Relaxed structures: Hf3SnSe8

One point defect at a time was put into Hf3SnSe8: Se vacancy (next to 3 Hf); Hf vacancy. The perfect cell has 36 atoms. Its lattice was held, and the atoms relaxed.

A neutral Se vacancy (next to 3 Hf) in Hf3SnSe8 (P-3m1), 36-atom cell, relaxed in PBE+D3(BJ):
{"group": "R3", "cell": {"a": 13.052, "c": 18.182}, "sites": [["Hf", "9b", 0.0068, 0.8412, 0.1699], ["Hf", "9b", 0.141, 0.6671, 0.489], ["Hf", "9b", 0.1651, 0.159, 0.5037], ["Se", "3a", 0, 0, 0.2586], ["Se", "3a", 0, 0, 0.5921], ["Se", "9b", 0.0001, 0.5007, 0.9228], ["Se", "9b", 0.0002, 0.1546, 0.752], ["Se", "9b", 0.002, 0.1617, 0.4149], ["Se", "9b", 0.0038, 0.5093, 0.5842], ["Se", "9b", 0.0153, 0.6815, 0.0753], ["Se", "9b", 0.1608, 0.8234, 0.5849], ["Se", "9b", 0.1614, 0.0023, 0.0807], ["Sn", "9b", 0.0017, 0.3349, 0.4991]]}

A neutral Hf vacancy in Hf3SnSe8 (P-3m1), 36-atom cell, relaxed in PBE+D3(BJ):
{"group": "P-1", "cell": {"a": 9.671, "b": 9.671, "c": 9.671, "alpha": 84.88, "beta": 84.88, "gamma": 84.88}, "sites": [["Hf", "1f", 0.5, 0, 0.5], ["Hf", "1g", 0, 0.5, 0.5], ["Hf", "2i", 0.1655, 0.661, 0.1593], ["Hf", "2i", 0.3292, 0.8291, 0.8282], ["Hf", "2i", 0.3317, 0.3318, 0.336], ["Se", "2i", 0.0791, 0.2463, 0.4205], ["Se", "2i", 0.0829, 0.4334, 0.7566], ["Se", "2i", 0.0923, 0.7226, 0.9056], ["Se", "2i", 0.0947, 0.9172, 0.2222], ["Se", "2i", 0.2425, 0.0632, 0.9375], ["Se", "2i", 0.2447, 0.4016, 0.084], ["Se", "2i", 0.2495, 0.9079, 0.5747], ["Se", "2i", 0.2522, 0.587, 0.4171], ["Se", "2i", 0.4147, 0.0798, 0.2466], ["Se", "2i", 0.4182, 0.578, 0.7368], ["Se", "2i", 0.4183, 0.7552, 0.0839], ["Se", "2i", 0.4187, 0.25, 0.5886], ["Sn", "1e", 0.5, 0.5, 0], ["Sn", "2i", 0.1598, 0.1587, 0.6873]]}
